Relaxed structures: RuCuAl4

Films of RuCuAl4 with (101) faces were cut to different thicknesses. Each has the bulk's composition, and bare surfaces. Indices refer to the conventional cell of the ordered crystal (P4/mmm). On the cubic axes of the simpler crystal in which Cu and Ru aren't told apart, (101) is of the type {111}. The in-plane lattice was held at the bulk's, and all atoms relaxed.

RuCuAl4 (P4/mmm), relaxed in PBEsol (GPAW):
{"group": "P4/mmm", "cell": {"a": 4.112, "c": 5.783}, "sites": [["Al", "4i", 0, 0.5, 0.2513], ["Cu", "1c", 0.5, 0.5, 0], ["Ru", "1b", 0, 0, 0.5]]}

The (101) surface of RuCuAl4 (P4/mmm), 6.7 Å film, relaxed in PBEsol (GPAW):
12
Lattice="4.1117 0 0 0 7.0956 0 0 0 18.0297" pbc="T T F"
Al 2.056 5.989 6.709
Al 0 2.344 6.869
Ru 0 4.754 7.24
Cu 2.056 1.21 7.43
Al 2.056 3.635 8.133
Al 0 7.073 8.296
Al 0 4.791 9.734
Al 2.056 1.134 9.896
Cu 2.056 3.558 10.599
Ru 0 0.014 10.789
Al 0 2.424 11.161
Al 2.056 5.875 11.321

The (101) surface of RuCuAl4 (P4/mmm), 10.0 Å film, relaxed in PBEsol (GPAW):
18
Lattice="4.1117 0 0 0 7.0956 0 0 0 21.3768" pbc="T T F"
Al 2.056 5.881 6.693
Al 0 2.306 6.829
Ru 0 4.676 7.315
Cu 2.056 1.144 7.37
Al 2.056 3.563 8.193
Al 0 7.033 8.182
Al 0 4.741 9.804
Al 2.056 1.211 9.878
Ru 0 0.028 10.688
Cu 2.056 3.576 10.688
Al 2.056 5.942 11.499
Al 0 2.411 11.573
Al 0 0.119 13.195
Al 2.056 3.59 13.183
Cu 2.056 6.008 14.007
Ru 0 2.477 14.062
Al 0 4.847 14.548
Al 2.056 1.271 14.684

The (101) surface of RuCuAl4 (P4/mmm), 13.4 Å film, relaxed in PBEsol (GPAW):
24
Lattice="4.1117 0 0 0 7.0956 0 0 0 24.724" pbc="T T F"
Al 2.056 5.963 6.694
Al 0 2.361 6.892
Ru 0 4.747 7.251
Cu 2.056 1.211 7.408
Al 2.056 3.663 8.195
Al 0 7.076 8.203
Al 0 4.827 9.76
Al 2.056 1.268 9.89
Ru 0 0.106 10.707
Cu 2.056 3.649 10.68
Al 0 2.495 11.513
Al 2.056 5.983 11.514
Al 2.056 3.554 13.21
Al 0 7.042 13.211
Ru 0 2.335 14.017
Cu 2.056 5.888 14.044
Al 2.056 1.174 14.834
Al 0 4.71 14.964
Al 0 2.461 16.521
Al 2.056 5.874 16.529
Cu 2.056 1.23 17.316
Ru 0 4.79 17.472
Al 0 0.08 17.832
Al 2.056 3.574 18.03
